Crystal record: CsTlLi2Sn2S4 (Cm)

This crystal was derived from KLiSnS2 (C2/m) by replacing 50% of the K by Cs in an ordered pattern, then replacing K by Tl.

Our DFT code relaxed the cell in PBEsol, with our DFT code's soft PAW datasets, plane waves to 420 eV, Gaussian smearing of 0.02 eV. A copy was also relaxed with the hybrid HSE06 (our DFT code).

Computing times, on virtual CPUs of a shared AMD EPYC server
Method | k-points | One run
PBEsol (our DFT code) | 6×6×3 | 47 s on 1 CPU
PBE0 (our DFT code) | 4×4×2 | 70 s on 2 CPUs
HSE06 (our DFT code) | 4×4×2 | 66 s on 2 CPUs
HSE06 (VASP) | 4×4×2 | not given
One run is the wall time to compute the 10-atom cell from scratch, at fixed geometry with those k-points, plus any analysis of its bands, orbitals and charges, which differs between methods. Semilocal runs correct the energies, forces and stresses of PBE0 (our DFT code), HSE06 (our DFT code) and HSE06 (VASP) for a coarse k-mesh, and a single run's time leaves them out.

Spin-orbit coupling is left out of the properties listed below, though the crystal holds Tl. The formation energy's elemental references include the S8 molecule. The HSE06 k-mesh is coarse, which can put its gap about 0.05 eV off.

The crystal is monoclinic (Cm). Its primitive cell in POSCAR format:
CsTlLi2Sn2S4
1.0
0 -3.9157 0
-7.4064 1.9578 0.8105
2.108 0 -9.1998
Li S Cs Tl Sn
2 4 1 1 2
Direct
0.7867 0.5734 0.099
0.1913 0.3826 0.9071
0.8381 0.6763 0.3723
0.1759 0.3517 0.6394
0.6148 0.2297 0.9589
0.3559 0.7118 0.0413
0.8868 0.7736 0.7743
0.1429 0.2859 0.2296
0.5694 0.1387 0.6606
0.4381 0.8763 0.3175

At 0 K, PBEsol finds a vibration that is very soft or unstable, though HSE06 finds no imaginary vibration at the zone centre.

Band gap (eV): PBEsol gives 1.12, HSE06 gives 1.97
Formation energy (eV/atom): PBEsol gives −0.816, HSE06 gives −0.863
Volume per atom (Å³): PBEsol gives 26.01, HSE06 gives 28.98
Bulk modulus (GPa): PBEsol gives 16

In PBEsol the gap is nearly direct; the conduction edge is mainly Tl p and Sn p. PBE0 typically makes a semiconductor's gap 0.5 eV too wide. The hybrid PBE0 in our DFT code disagrees on the band gap, giving 2.62 eV. Local-orbital PBEsol in the program CP2K has no result, as its relaxation didn't settle in 14 steps. r2SCAN in our DFT code has no result, as its relaxation didn't settle in 14 steps.